Relaxed structures: Ni2GeSi

Superlattices of Ni2GeSi and Co2GeSi were built with (010) interfaces. Each has n planes of Ni and then n of Co, and n was varied. Indices refer to the conventional cell of the ordered crystal (Pmn21). Each stands free: its atoms and lattice relaxed, so the two kinds of layer share one in-plane lattice. The two pure crystals are given unstrained, in the same structure.

CoNiGeSi (Pm), 1 + 1 superlattice, relaxed in PBE (VASP):
{"group": "Pm", "cell": {"a": 5.342, "b": 3.222, "c": 5.912, "beta": 90.28}, "sites": [["Co", "1a", 0.2428, 0, 0.3043], ["Co", "1b", 0.2348, 0.5, 0.6933], ["Ge", "1a", 0.4309, 0, 0.9282], ["Ge", "1b", 0.5525, 0.5, 0.426], ["Ni", "1a", 0.7657, 0, 0.1927], ["Ni", "1b", 0.7556, 0.5, 0.806], ["Si", "1a", 0.9479, 0, 0.5756], ["Si", "1b", 0.0698, 0.5, 0.0739]]}

CoNiGeSi (Pmn21), 2 + 2 superlattice, relaxed in PBE (VASP):
{"group": "Pmn2_1", "cell": {"a": 3.18, "b": 10.823, "c": 5.908}, "sites": [["Co", "2a", 0, 0.1313, 0.8057], ["Co", "2a", 0, 0.8732, 0.6973], ["Ge", "2a", 0, 0.4706, 0.0705], ["Ge", "2a", 0, 0.9708, 0.0717], ["Ni", "2a", 0, 0.3682, 0.6904], ["Ni", "2a", 0, 0.6364, 0.8097], ["Si", "2a", 0, 0.2107, 0.4283], ["Si", "2a", 0, 0.7268, 0.4264]]}

Co2GeSi (Pmn21), spin-polarized, relaxed in PBE (VASP):
{"group": "Pmn2_1", "cell": {"a": 2.999, "b": 5.462, "c": 6.063}, "sites": [["Co", "2a", 0, 0.2429, 0.6975], ["Co", "2a", 0, 0.7637, 0.804], ["Ge", "2a", 0, 0.4427, 0.0608], ["Si", "2a", 0, 0.9416, 0.4376]]}
